Relaxed structures: SnPtTeSSe2

In a sheet of SnPtTeSSe2, a fraction x of the Pt atoms was replaced by Zr. Every composition used one cell of 12 atoms with 2 of these sites, and the atoms and the in-plane lattice relaxed.

A sheet of Sn2ZrPtTe2S2Se4, relaxed in PBEsol:
12
Lattice="-6.6167 -3.715 0 6.6167 -3.715 0 0 0 16.0485" pbc="T T F"
Se -3.334 -3.88 6.378
Se 3.283 -3.55 6.378
Se -0.045 -1.857 6.376
Se -0.166 -5.572 6.596
Zr -2.275 -1.857 7.671
Pt -2.221 -5.572 7.986
Sn -5.453 -3.7 8.058
Sn 1.164 -3.73 8.058
S 2.415 -1.857 9.316
S 2.406 -5.572 9.391
Te -1.195 -3.791 9.693
Te 5.422 -3.639 9.693

A sheet of SnZrTeSSe2, relaxed in PBEsol:
12
Lattice="-6.7318 -3.695 0 6.7318 -3.695 0 0 0 16.0759" pbc="T T F"
Se -3.397 -3.695 6.265
Se 3.335 -3.695 6.265
Se 0.04 -5.543 6.499
Se 0.04 -1.848 6.499
Zr -2.332 -5.543 7.742
Zr -2.332 -1.848 7.742
Sn -5.617 -3.695 8.152
Sn 1.115 -3.695 8.152
S 2.443 -5.543 9.411
S 2.443 -1.848 9.411
Te -1.235 -3.695 9.807
Te 5.497 -3.695 9.807
